Crystal record: Zn2SbNi3O8 (R-3m)

The starting structure is a calculated one, made by putting other elements into a structure from the Materials Project or the Crystallography Open Database and relaxing it with the learned potential PET-OMat.

How was it computed?
Our DFT code relaxed the cell in r2SCAN, with our DFT code's soft PAW datasets, plane waves to 500 eV, Gaussian smearing of 0.1 eV. A copy was also relaxed with the hybrid HSE06 (our DFT code).

Computing times, on virtual CPUs of a shared AMD EPYC server
Method | k-points | One run
r2SCAN (our DFT code) | 7×7×7 | 1.7 min on 1 CPU
r2SCAN (our DFT code, second run) | 7×7×7 | 74 s on 1 CPU
HSE06 (our DFT code) | 7×7×7 | 48 s on 16 CPUs
One run is the wall time to compute the 14-atom cell from scratch, at fixed geometry with those k-points, plus any analysis of its bands, orbitals and charges, which differs between methods.

r2SCAN tends to overstate a metal's moments. HSE06 tends to make a metal's bands too wide and its moments too large, so a GGA is often nearer to measurement. Bulk Zn2SbNi3O8 was computed with parallel spins. At its relaxed geometry under PBEsol, the lower of two antiparallel starts ends about 25 meV per magnetic atom lower, so the moment, gap and stability given are not the ground state's.

Where are the atoms?
The crystal is trigonal (R-3m). Its primitive cell in extended XYZ format, in Å:
14
Lattice="2.9487 1.7024 4.9526 -2.9487 1.7024 4.9526 0 -3.4048 4.9526" pbc="T T T"
O 0 0 3.455
O 0 0 11.403
O -1.587 0.916 6.176
O 1.587 -0.916 8.681
O 0 -1.832 6.176
O 0 1.832 8.681
O 1.587 0.916 6.176
O -1.587 -0.916 8.681
Ni 0 -1.702 2.476
Ni 1.474 0.851 2.476
Ni -1.474 0.851 2.476
Zn 0 0 5.418
Zn 0 0 9.44
Sb 0 0 0

What does the calculation predict?
Formation energy (eV/atom): r2SCAN gives −1.438, HSE06 gives −1.447
Spin moment per atom (μB): r2SCAN gives 0.36, HSE06 gives 0.36
Volume per atom (Å³): r2SCAN gives 10.65, HSE06 gives 10.73
Bulk modulus (GPa): r2SCAN gives 178

It has no band gap in r2SCAN, and the states at the Fermi level are mainly O p and Ni d. It has none in HSE06 either. The hybrid HSE06 in the program VASP has no result, as it failed a test of convergence. PBEsol+DMFT in the program w2dynamics has no result, as its self-consistent loop didn't settle.

What is known of its stability?
At 0 K, PBEsol in our DFT code finds no imaginary vibration at the zone centre.